Relaxed structures: Ag2ZnSiS4

In Ag2ZnSiS4, every Si atom was replaced by Ge or Sn. Each began in the structure of Ag2ZnSiS4, and the atoms and the lattice relaxed within its symmetry.

Ag2ZnSiS4 (Pc), relaxed in PBEsol+D3(BJ) (SIESTA):
{"group": "Pc", "cell": {"a": 6.351, "b": 6.403, "c": 9.935, "beta": 128.95}, "sites": [["Ag", "2a", 0.7827, 0.3174, 0.2581], ["Ag", "2a", 0.9868, 0.1474, 0.9888], ["S", "2a", 0.1757, 0.3353, 0.2698], ["S", "2a", 0.3873, 0.1346, 0.0009], ["S", "2a", 0.5914, 0.3266, 0.7294], ["S", "2a", 0.8497, 0.2011, 0.5191], ["Si", "2a", 0.4993, 0.1819, 0.5039], ["Zn", "2a", 0.2617, 0.3147, 0.7622]]}

Ag2ZnGeS4 (Pc), relaxed in PBEsol (our DFT code):
{"group": "Pc", "cell": {"a": 6.422, "b": 6.615, "c": 10.143, "beta": 129.15}, "sites": [["Ag", "2a", 0.0029, 0.1546, 0.0008], ["Ag", "2a", 0.765, 0.3303, 0.254], ["Ge", "2a", 0.5009, 0.1796, 0.5034], ["S", "2a", 0.1631, 0.3435, 0.268], ["S", "2a", 0.3854, 0.1428, 0.996], ["S", "2a", 0.5997, 0.3195, 0.7376], ["S", "2a", 0.8609, 0.1915, 0.5147], ["Zn", "2a", 0.2568, 0.3176, 0.7577]]}

Ag2ZnGeS4 (Pc), relaxed in PBEsol+D3(BJ) (SIESTA):
{"group": "Pc", "cell": {"a": 6.411, "b": 6.481, "c": 10.096, "beta": 129.02}, "sites": [["Ag", "2a", 0.7893, 0.3313, 0.2687], ["Ag", "2a", 0.9893, 0.1509, 0.9821], ["Ge", "2a", 0.4957, 0.1753, 0.501], ["S", "2a", 0.1581, 0.3329, 0.2582], ["S", "2a", 0.3946, 0.1556, 0.0053], ["S", "2a", 0.5865, 0.3242, 0.7328], ["S", "2a", 0.8653, 0.1926, 0.5214], ["Zn", "2a", 0.2559, 0.3224, 0.7628]]}

Ag2ZnSnS4 (Pc), relaxed in PBEsol (our DFT code):
{"group": "Pc", "cell": {"a": 6.547, "b": 6.792, "c": 10.348, "beta": 129.18}, "sites": [["Ag", "2a", 0.0021, 0.1603, 0.4968], ["Ag", "2a", 0.2504, 0.3385, 0.2447], ["S", "2a", 0.1039, 0.3221, 0.7494], ["S", "2a", 0.3906, 0.1652, 0.505], ["S", "2a", 0.6307, 0.3507, 0.2447], ["S", "2a", 0.8545, 0.1843, 0.9854], ["Sn", "2a", 0.4958, 0.1752, 0.9974], ["Zn", "2a", 0.7423, 0.3231, 0.7443]]}

Ag2ZnSnS4 (Pc), relaxed in PBEsol+D3(BJ) (SIESTA):
{"group": "Pc", "cell": {"a": 6.527, "b": 6.653, "c": 10.315, "beta": 129.24}, "sites": [["Ag", "2a", 0.7888, 0.347, 0.2737], ["Ag", "2a", 0.9987, 0.1545, 0.984], ["S", "2a", 0.1319, 0.3385, 0.2434], ["S", "2a", 0.3943, 0.182, 0.0057], ["S", "2a", 0.5904, 0.3208, 0.7452], ["S", "2a", 0.8873, 0.1853, 0.5214], ["Sn", "2a", 0.4925, 0.1682, 0.4981], ["Zn", "2a", 0.2509, 0.33, 0.7607]]}

Ag2ZnGeS4 (Pc), held on the lattice of Ag2ZnSiS4, relaxed in r2SCAN (our DFT code):
{"group": "Pc", "cell": {"a": 6.427, "b": 6.553, "c": 10.162, "beta": 128.8}, "sites": [["Ag", "2a", 0.7683, 0.3248, 0.2544], ["Ag", "2a", 0.9999, 0.1574, 0.9987], ["Ge", "2a", 0.5014, 0.1808, 0.504], ["S", "2a", 0.1705, 0.3429, 0.2718], ["S", "2a", 0.3857, 0.1413, 0.9944], ["S", "2a", 0.5933, 0.3185, 0.7338], ["S", "2a", 0.8592, 0.1954, 0.5175], ["Zn", "2a", 0.2564, 0.316, 0.7576]]}

Ag2ZnGeS4 (Pc), held on the lattice of Ag2ZnSiS4, relaxed in PBEsol (our DFT code):
{"group": "Pc", "cell": {"a": 6.369, "b": 6.518, "c": 10.025, "beta": 129.09}, "sites": [["Ag", "2a", 0.0005, 0.154, 0.9983], ["Ag", "2a", 0.7692, 0.3288, 0.2549], ["Ge", "2a", 0.5003, 0.1794, 0.5035], ["S", "2a", 0.1622, 0.3425, 0.2662], ["S", "2a", 0.3853, 0.1449, 0.9975], ["S", "2a", 0.599, 0.3213, 0.7382], ["S", "2a", 0.8609, 0.1926, 0.5152], ["Zn", "2a", 0.2574, 0.3174, 0.7583]]}

Ag2ZnGeS4 (Pc), held on the lattice of Ag2ZnSiS4, relaxed in PBEsol+D3(BJ) (SIESTA):
{"group": "Pc", "cell": {"a": 6.345, "b": 6.42, "c": 9.915, "beta": 128.88}, "sites": [["Ag", "2a", 0.8095, 0.3381, 0.283], ["Ag", "2a", 0.9774, 0.1536, 0.964], ["Ge", "2a", 0.4911, 0.1723, 0.4969], ["S", "2a", 0.1538, 0.3265, 0.2499], ["S", "2a", 0.4065, 0.1597, 0.0158], ["S", "2a", 0.571, 0.3305, 0.7251], ["S", "2a", 0.8715, 0.1838, 0.5284], ["Zn", "2a", 0.2539, 0.3268, 0.7692]]}
